KTmCoF6 (P321)

The starting structure is that of NaMnFeF6 (P321), with Mn replaced by Tm, Fe replaced by Co, and Na replaced by K.

VASP relaxed the atoms and the lattice in PBE+U, with PBE PAW potentials (F, K_sv, Co, Tm_3), a 520 eV cutoff, Gaussian smearing of 0.05 eV, U = 3.32 eV on Co d and 3×3×4 k-points along the computed cell's own vectors. r2SCAN was run once at that geometry, with no U, from the same starting spins. The spins are collinear and spin–orbit coupling is left out, so no moment has an orbital part. An atom's moment is the part within a sphere round it, so the atoms' moments needn't add up to the cell's. In a test, such moments on V to Ni lay typically 0.2 to 0.4 μB from measured ordered moments. In a test, a search of spin orders like the one below ended with antiparallel spins for three in four known antiferromagnets, and with parallel ones for seven in eight ferromagnets.

Computing times, on virtual CPUs of a shared server
Method | k-points | Work | Runs | Total CPU time
PBE+U (VASP) | 3×3×4 | 1 cell of 27 atoms, relaxed | 4 | 6.4 h
r2SCAN (VASP) | 3×3×4 | 1 cell of 27 atoms, fixed geometry | 1 | 13 h
A total includes any relaxation, mostly from another method's geometry, and further runs for band edges, spin states, other properties or references, whose cells and meshes can differ.

The 4f electrons of Tm are frozen in the core, as in Tm³⁺, so no computed moment includes theirs. By Hund's rules the free ion has 7 μB, from spin and orbit together, and a crystal's field can lower that. The PBE+U formation energy is against the pure elements, each relaxed by the same method but with no U on Co. It includes the fitted corrections of Wang et al. (2021) that the Materials Project uses: −0.462 eV for each F and −1.638 eV for each Co. In a test on known compounds, such values lay typically 0.05 eV per atom from measured enthalpies, and over 0.18 in one case of ten. It doesn't show whether the crystal is stable against other compounds.

The crystal is trigonal, P321 (No. 150), with a = 9.594 Å, c = 5.605 Å. These and the sites are of the conventional cell, and the computed one has 27 atoms.

Element | Site | Position | Spin moment in PBE+U, without the 4f electrons of Tm (μB) | Spin moment in r2SCAN, without the 4f electrons of Tm (μB)
F | 6g | 0.1264, 0.5246, 0.3066 | 0.03 | 0.03
F | 6g | 0.0831, 0.1957, 0.2309 | 0.02 | 0.03
F | 6g | 0.4507, 0.2211, 0.3091 | 0.02 | 0.03
K | 3e | 0, 0.6277, 0 | 0.00 | 0.00
Co | 2d | 1/3, 2/3, 0.5000 | 2.80 | 2.77
Co | 1a | 0, 0, 0 | 2.81 | 2.77
Tm | 3f | 0, 0.2983, 1/2 | 0.01 | 0.01

Property | Method and value
Net spin moment of the 27-atom cell, without the 4f electrons of Tm | PBE+U gives 9.00 μB, r2SCAN gives 9.00 μB
Formation energy | PBE+U gives −3.466 eV/atom
Volume | PBE+U gives 16.55 Å³ per atom

In PBE+U the state given has parallel spins, and a gap at the computed k-points. Its spins started with sizes of 4 μB on Co. The crystal was first relaxed from a start with parallel spins, and two other patterns of signs were then tried at that geometry. The first state is the one given. The nearest other had antiparallel spins that don't cancel, with a net moment of 3.00 μB for this cell, and lay within 1 meV per atom of Co of it, above or below. So small a difference leaves the true order open. The relaxation kept the symmetry of the atoms and their starting spins. Any distortions of under 0.02 Å were then averaged out.